Crystal record: CsRbLi2Br4 (Imm2)

CsRbLi2Br4 was built from RbLiBr2 (Immm) by replacing 50% of the Rb by Cs in an ordered pattern.

VASP relaxed the cell in PBEsol, with PBE PAW potentials (Li_sv, Br, Rb_sv, Cs_sv), a 520 eV cutoff, Gaussian smearing of 0.02 eV. That geometry also served for the hybrid HSE06 (Quantum ESPRESSO). A copy was also relaxed with the machine-learned potential PET-OMAD-S.

Computing times, on virtual CPUs of a shared Intel Xeon server
Method | k-points | One run
PBEsol (VASP) | 6×6×6 | not given
r2SCAN (GPAW) | 6×6×6 | 5.9 min on 8 CPUs
TASK (GPAW) | 6×6×6 | 9.2 min on 2 CPUs
sX-LDA (VASP) | 3×3×3 | not given
HSE06 (Quantum ESPRESSO) | 3×3×3 | not given
PET-OMAD-S | n/a | under 1 s on 1 CPU
One run is the wall time to compute the 8-atom cell from scratch, at fixed geometry with those k-points, plus any analysis of its bands, orbitals and charges, which differs between methods.

The formation energy's elemental references include the Br2 molecule.

The crystal is orthorhombic (Imm2). Its primitive cell in fractional coordinates:
a, b, c = 4.306, 7.502, 8.999 Å; α, β, γ = 114.64°, 103.84°, 90°
Li 0.8995 0.8995 0.7989
Li 0.099 0.099 0.198
Br 0.9975 0.2548 0.995
Br 0.9975 0.7402 0.995
Br 0.3144 0.8144 0.6287
Br 0.6905 0.1905 0.381
Cs 0.6373 0.6373 0.2747
Rb 0.3643 0.3643 0.7287

Property | Method and value
Band gap (eV) | PBEsol gives 4.18, HSE06 gives 5.36
Formation energy (eV/atom) | PBEsol gives −1.769, PET-OMAD-S gives −1.758
Volume per atom (Å³) | PBEsol gives 31.87, PET-OMAD-S gives 31.81
Bulk modulus (GPa) | PBEsol gives 16, PET-OMAD-S gives 16
Harmonic-mean electron mass (m_e) | PBEsol gives 0.367

In PBEsol the gap is direct; the valence edge is mainly Br p. TASK in the program GPAW disagrees on the band gap, giving 7.46 eV.

At 0 K, PBEsol finds a vibration that is very soft or unstable, though PBEsol in the program GPAW finds no imaginary vibration at the zone centre.